Monoclinic Fe3Pt3PdNi5 from first principles

The starting structure is that of Ni3Fe (Pm-3m), with 1/3 of the Ni replaced by Pt and 1/9 of the Ni replaced by Pd in one ordered arrangement.

Structure relaxed by PBE in the program VASP. Also run on that structure: r2SCAN (VASP). Relaxed separately: the machine-learned potential PET-OMat-S.

Computing times, on virtual CPUs of a shared server
Method | k-points | One run
PBE (VASP) | 6×8×4 | 3 min on 16 CPUs
r2SCAN (VASP) | 6×8×4 | 8.9 min on 16 CPUs
PET-OMat-S | n/a | under 1 s on 1 CPU
One run is the wall time to compute the 12-atom cell from scratch, at fixed geometry with those k-points, plus any analysis of its bands, orbitals and charges, which differs between methods.

The density of states is a broadened average over interpolated bands, and can be 20% or more from the value at the Fermi level itself. The spins were started parallel, and another order may lie lower. The k-mesh alone can make changes of about 3% in the density of states, so its trend here is hardly resolved.

Property | PBE | PET-OMat-S | r2SCAN
Formation energy (eV/atom) | −0.131 | −0.138 | n/a
Spin moment per atom (μB) | 1.18 | n/a | 1.29
Volume per atom (Å³) | 12.90 | 12.83 | n/a
Bulk modulus (GPa) | n/a | 150 | n/a
Density of states within 0.4 eV of E_F (states/eV per atom) | 0.94 | n/a | 0.64

It has no band gap in PBE, and the states at the Fermi level are mainly Ni d and Fe d.

At 0 K, PET-OMat-S finds no imaginary vibration in a supercell of 48 atoms.

The crystal is monoclinic (Pm). Its primitive cell in extended XYZ format, in Å:
12
Lattice="5.2737 0 0.0004 0 -3.7108 0 -2.6706 0 -7.9126" pbc="T T T"
Fe 2.582 0 -7.861
Fe 0.068 0 -5.321
Fe 2.605 0 -2.631
Ni -0.04 0 -7.892
Ni 1.274 -1.855 -6.554
Ni 2.531 0 -5.289
Ni 1.345 -1.855 -1.313
Ni 1.306 -1.855 -4.029
Pd -1.362 -1.855 -6.641
Pt 3.925 -1.855 -1.219
Pt 3.887 -1.855 -3.995
Pt 0.101 0 -2.64